Relaxed structures: LaZnGa3

In LaZnGa3, one Ga atom in 15 (5-fold site) was replaced by Li, Al or Ge. All runs used one cell of 25 atoms, in which the atoms and the lattice relaxed.

LaZnGa3 (I4mm), relaxed in r2SCAN:
{"group": "I4mm", "cell": {"a": 4.367, "c": 10.413}, "sites": [["Ga", "2a", 0, 0, 0.6138], ["Ga", "4b", 0, 0.5, 0.2522], ["La", "2a", 0, 0, 0.0004], ["Zn", "2a", 0, 0, 0.3787]]}

LaZnGa3 (I4mm), relaxed in r2SCAN+SOC:
{"group": "I4mm", "cell": {"a": 4.369, "c": 10.402}, "sites": [["Ga", "2a", 0, 0, 0.6139], ["Ga", "4b", 0, 0.5, 0.2522], ["La", "2a", 0, 0, 0.0004], ["Zn", "2a", 0, 0, 0.3786]]}

Li substituting for Ga (5-fold site) in LaZnGa3 (I4mm), 1 in 15, relaxed in r2SCAN:
{"group": "I4", "cell": {"a": 9.705, "c": 10.495}, "sites": [["Ga", "4b", 0, 0.5, 0.0533], ["Ga", "8c", 0.0984, 0.803, 0.549], ["Ga", "8c", 0.0999, 0.8021, 0.0524], ["Ga", "8c", 0.1012, 0.3013, 0.9136], ["La", "2a", 0, 0, 0.7999], ["La", "8c", 0.1013, 0.3003, 0.3004], ["Li", "2a", 0, 0, 0.4191], ["Zn", "2a", 0, 0, 0.1853], ["Zn", "8c", 0.1001, 0.2995, 0.6786]]}

Li substituting for Ga (5-fold site) in LaZnGa3 (I4mm), 1 in 15, relaxed in PBEsol:
{"group": "I4", "cell": {"a": 9.613, "c": 10.406}, "sites": [["Ga", "4b", 0, 0.5, 0.0532], ["Ga", "8c", 0.0978, 0.8042, 0.5486], ["Ga", "8c", 0.0993, 0.8021, 0.0529], ["Ga", "8c", 0.1017, 0.3012, 0.9129], ["La", "2a", 0, 0, 0.8001], ["La", "8c", 0.1014, 0.3011, 0.3003], ["Li", "2a", 0, 0, 0.4181], ["Zn", "2a", 0, 0, 0.1873], ["Zn", "8c", 0.1003, 0.2993, 0.6788]]}

Li substituting for Ga (5-fold site) in LaZnGa3 (I4mm), 1 in 15, relaxed in r2SCAN+SOC:
{"group": "I4", "cell": {"a": 9.697, "c": 10.504}, "sites": [["Ga", "4b", 0, 0.5, 0.0531], ["Ga", "8c", 0.0985, 0.8028, 0.549], ["Ga", "8c", 0.0998, 0.8022, 0.0524], ["Ga", "8c", 0.1011, 0.3012, 0.9133], ["La", "2a", 0, 0, 0.8], ["La", "8c", 0.1013, 0.3002, 0.3005], ["Li", "2a", 0, 0, 0.4192], ["Zn", "2a", 0, 0, 0.1856], ["Zn", "8c", 0.1002, 0.2995, 0.6786]]}

Al substituting for Ga (5-fold site) in LaZnGa3 (I4mm), 1 in 15, relaxed in r2SCAN:
{"group": "I4", "cell": {"a": 9.777, "c": 10.417}, "sites": [["Al", "2a", 0, 0, 0.4195], ["Ga", "4b", 0, 0.5, 0.052], ["Ga", "8c", 0.0979, 0.2993, 0.9133], ["Ga", "8c", 0.1004, 0.8015, 0.0522], ["Ga", "8c", 0.1017, 0.7969, 0.5521], ["La", "2a", 0, 0, 0.7971], ["La", "8c", 0.1005, 0.3, 0.3003], ["Zn", "2a", 0, 0, 0.1816], ["Zn", "8c", 0.1002, 0.3009, 0.6783]]}

Al substituting for Ga (5-fold site) in LaZnGa3 (I4mm), 1 in 15, relaxed in PBEsol:
{"group": "I4", "cell": {"a": 9.686, "c": 10.335}, "sites": [["Al", "2a", 0, 0, 0.4181], ["Ga", "4b", 0, 0.5, 0.052], ["Ga", "8c", 0.0982, 0.2993, 0.9125], ["Ga", "8c", 0.1003, 0.8014, 0.0523], ["Ga", "8c", 0.1016, 0.797, 0.5524], ["La", "2a", 0, 0, 0.798], ["La", "8c", 0.1005, 0.3002, 0.3007], ["Zn", "2a", 0, 0, 0.1813], ["Zn", "8c", 0.1003, 0.3009, 0.6784]]}

Al substituting for Ga (5-fold site) in LaZnGa3 (I4mm), 1 in 15, relaxed in r2SCAN+SOC:
{"group": "I4", "cell": {"a": 9.782, "c": 10.404}, "sites": [["Al", "2a", 0, 0, 0.4196], ["Ga", "4b", 0, 0.5, 0.052], ["Ga", "8c", 0.0979, 0.2993, 0.9134], ["Ga", "8c", 0.1004, 0.8015, 0.0522], ["Ga", "8c", 0.1017, 0.7969, 0.5521], ["La", "2a", 0, 0, 0.7971], ["La", "8c", 0.1005, 0.3, 0.3003], ["Zn", "2a", 0, 0, 0.1814], ["Zn", "8c", 0.1002, 0.3009, 0.6781]]}

Ge substituting for Ga (5-fold site) in LaZnGa3 (I4mm), 1 in 15, relaxed in r2SCAN:
{"group": "I4", "cell": {"a": 9.77, "c": 10.424}, "sites": [["Ga", "4b", 0, 0.5, 0.0514], ["Ga", "8c", 0.0994, 0.8001, 0.0524], ["Ga", "8c", 0.0997, 0.2987, 0.9126], ["Ga", "8c", 0.101, 0.7977, 0.5529], ["Ge", "2a", 0, 0, 0.4135], ["La", "2a", 0, 0, 0.8003], ["La", "8c", 0.0987, 0.3001, 0.3019], ["Zn", "2a", 0, 0, 0.1777], ["Zn", "8c", 0.1002, 0.2998, 0.6782]]}

Ge substituting for Ga (5-fold site) in LaZnGa3 (I4mm), 1 in 15, relaxed in PBEsol:
{"group": "I4", "cell": {"a": 9.677, "c": 10.343}, "sites": [["Ga", "4b", 0, 0.5, 0.0516], ["Ga", "8c", 0.0995, 0.8001, 0.0524], ["Ga", "8c", 0.0998, 0.2988, 0.9119], ["Ga", "8c", 0.1009, 0.7979, 0.5532], ["Ge", "2a", 0, 0, 0.4125], ["La", "2a", 0, 0, 0.8008], ["La", "8c", 0.0987, 0.2998, 0.3021], ["Zn", "2a", 0, 0, 0.1777], ["Zn", "8c", 0.1002, 0.3, 0.6784]]}

Ge substituting for Ga (5-fold site) in LaZnGa3 (I4mm), 1 in 15, relaxed in r2SCAN+SOC:
{"group": "I4", "cell": {"a": 9.765, "c": 10.428}, "sites": [["Ga", "4b", 0, 0.5, 0.0514], ["Ga", "8c", 0.0994, 0.8001, 0.0524], ["Ga", "8c", 0.0998, 0.2987, 0.9126], ["Ga", "8c", 0.101, 0.7977, 0.5529], ["Ge", "2a", 0, 0, 0.4134], ["La", "2a", 0, 0, 0.8003], ["La", "8c", 0.0987, 0.3001, 0.3018], ["Zn", "2a", 0, 0, 0.1778], ["Zn", "8c", 0.1002, 0.2998, 0.6783]]}
